CrSb3Fe2O9 (C2/m)

The starting structure is that of BiFeO3 (C2/m), with the Fe on one of its sites replaced by Cr, and Bi replaced by Sb.

Method
VASP relaxed the atoms and the lattice in PBE+U, with PBE PAW potentials (O, Cr_pv, Fe_pv, Sb), a 520 eV cutoff, Gaussian smearing of 0.05 eV, U = 3.7 eV on Cr d, U = 5.3 eV on Fe d and 3×3×4 k-points along the computed cell's own vectors. r2SCAN was run once at that geometry, with no U, from the same starting spins. Its potential for Cr has the 3p shell in the core. The spins are collinear and spin–orbit coupling is left out, so no moment has an orbital part. An atom's moment is the part within a sphere round it, so the atoms' moments needn't add up to the cell's. In a test, such moments on V to Ni lay typically 0.2 to 0.4 μB from measured ordered moments. In a test, a search of spin orders like the one below ended with antiparallel spins for three in four known antiferromagnets, and with parallel ones for seven in eight ferromagnets.

Computing times, on virtual CPUs of a shared server
Method | k-points | Work | Runs | Total CPU time
PBE+U (VASP) | 3×3×4 | 1 cell of 30 atoms, relaxed | 9 | 8.9 h
r2SCAN (VASP) | 3×3×4 | 1 cell of 30 atoms, fixed geometry | 1 | 2.2 h
A total includes any relaxation, mostly from another method's geometry, and further runs for band edges, spin states, other properties or references, whose cells and meshes can differ.

The PBE+U formation energy is against the pure elements, each relaxed by the same method but with no U on Cr or Fe. It includes the fitted corrections of Wang et al. (2021) that the Materials Project uses: −0.687 eV for each O, −1.999 eV for each Cr and −2.256 eV for each Fe. In a test on known compounds, such values lay typically 0.05 eV per atom from measured enthalpies, and over 0.18 in one case of ten. It doesn't show whether the crystal is stable against other compounds.

Structure
The crystal is monoclinic (C2/m). Its 30-atom cell in POSCAR format:
CrSb3Fe2O9
1.0
9.1748 -3.8555 -0.1474
9.1748 3.8554 -0.1474
-1.8624 0 5.4745
O Cr Fe Sb
18 2 4 6
Direct
0.6125 0.6125 0.8156
0.3875 0.3875 0.1844
0.7211 0.2789 0
0.2789 0.7211 0
0.9702 0.3843 0.1436
0.3843 0.9702 0.1436
0.0298 0.6157 0.8564
0.6157 0.0298 0.8564
0.0485 0.6367 0.3949
0.6367 0.0485 0.3949
0.9515 0.3633 0.6051
0.3633 0.9515 0.6051
0.6827 0.3173 0.5
0.3173 0.6827 0.5
0.0664 0.0664 0.7534
0.9336 0.9336 0.2466
0.7246 0.7246 0.549
0.2754 0.2754 0.451
0 0.5 0.5
0.5 0 0.5
0.8251 0.3327 0.8666
0.3327 0.8251 0.8666
0.1749 0.6673 0.1334
0.6673 0.1749 0.1334
0.7643 0.7643 0.939
0.2357 0.2357 0.061
0.5847 0.5847 0.4402
0.4153 0.4153 0.5598
0.0918 0.0918 0.4312
0.9082 0.9082 0.5688

Spin moments in μB, in the same order of atoms:
PBE+U: 0.00 0.00 0.00 0.00 −0.09 0.09 −0.09 0.09 −0.03 0.03 −0.03 0.03 0.00 0.00 0.00 0.00 0.00 0.00 2.90 −2.90 −4.21 4.21 −4.21 4.21 0.00 0.00 0.00 0.00 0.00 0.00
r2SCAN: 0.00 0.00 0.00 0.00 −0.11 0.11 −0.11 0.11 −0.02 0.02 −0.02 0.02 0.00 0.00 0.00 0.00 0.00 0.00 2.81 −2.81 −3.98 3.98 −3.98 3.98 0.00 0.00 0.00 0.00 0.00 0.00

Results
Net spin moment of the 30-atom cell: PBE+U gives 0.00 μB, r2SCAN gives 0.00 μB
Formation energy: PBE+U gives −1.753 eV/atom
Volume: PBE+U gives 12.84 Å³ per atom

In PBE+U the state given has antiparallel spins that cancel, and a gap at the computed k-points. Its spins started with sizes of 4 μB on Cr and 5 μB on Fe. The crystal was first relaxed from a start with parallel spins, and two other patterns of signs were then tried at that geometry. The lower lay 85 meV per atom of Cr or Fe below the first state, so it was relaxed in its turn and is the one given. The first had parallel spins, with a net moment of 26.00 μB for this cell. An order that wasn't tried may lie lower. The relaxation kept the symmetry of the atoms and their starting spins. Any distortions of under 0.02 Å were then averaged out.